Relaxed structures: TiSi3C4

In TiSi3C4, every Ti atom was replaced by Zr, Mo or Hf. Each began in the structure of TiSi3C4, and the atoms and the lattice relaxed within its symmetry.

HfSi3C4 (P3m1), held on the lattice of TiSi3C4, relaxed in PBEsol (VASP):
{"group": "P3m1", "cell": {"a": 3.135, "c": 10.31}, "sites": [["C", "1a", 0, 0, 0.0229], ["C", "1a", 0, 0, 0.4932], ["C", "1b", "1/3", "2/3", 0.7247], ["C", "1c", "2/3", "1/3", 0.2582], ["Hf", "1a", 0, 0, 0.8126], ["Si", "1a", 0, 0, 0.3119], ["Si", "1b", "1/3", "2/3", 0.5486], ["Si", "1c", "2/3", "1/3", 0.0759]]}
